Relaxed structures: SiTe2

A second layer was laid on a sheet of SiTe2, in different stackings. The atoms and the in-plane lattice relaxed, and the threefold axis kept the layers from sliding.

A sheet of SiTe2, relaxed in PBE+D3(BJ) (VASP):
3
Lattice="-1.8742 -3.2463 0 3.7485 0 0 0 0 16.2753" pbc="T T F"
Te 1.874 -1.082 6.509
Si 0 0 8.138
Te 0 -2.164 9.767

A sheet of SiTe2, two layers, parallel, Te over Si, relaxed in PBE+D3(BJ) (VASP):
6
Lattice="-1.8705 -3.2399 0 3.7411 0 0 0 0 22.5153" pbc="T T F"
Te 1.871 -1.08 6.329
Si 0 0 7.967
Te 0 -2.16 9.602
Te 0 0 12.913
Si 0 -2.16 14.549
Te 1.871 -1.08 16.186

A sheet of SiTe2, two layers, parallel, Te over a deeper Te, relaxed in PBE+D3(BJ) (VASP):
6
Lattice="-1.8729 -3.244 0 3.7459 0 0 0 0 22.5153" pbc="T T F"
Te 1.873 -1.081 6.328
Si 0 0 7.96
Te 0 -2.163 9.59
Te 1.873 -1.081 12.925
Si 0 0 14.555
Te 0 -2.163 16.187

A sheet of SiTe2, two layers, turned 180°, Te over Si, relaxed in PBE+D3(BJ) (VASP):
6
Lattice="-1.8747 -3.2471 0 3.7494 0 0 0 0 22.5153" pbc="T T F"
Te 1.875 -1.082 6.359
Si 0 0 7.985
Te 0 -2.165 9.618
Te 0 0 12.901
Si 1.875 -1.082 14.528
Te 0 -2.165 16.154

A sheet of SiTe2, two layers, turned 180°, Te over Te, relaxed in PBE+D3(BJ) (VASP):
6
Lattice="-1.8701 -3.2391 0 3.7402 0 0 0 0 23.2153" pbc="T T F"
Te 1.87 -1.08 6.361
Si 0 0 7.995
Te 0 -2.159 9.629
Te 0 -2.159 13.587
Si 0 0 15.22
Te 1.87 -1.08 16.854
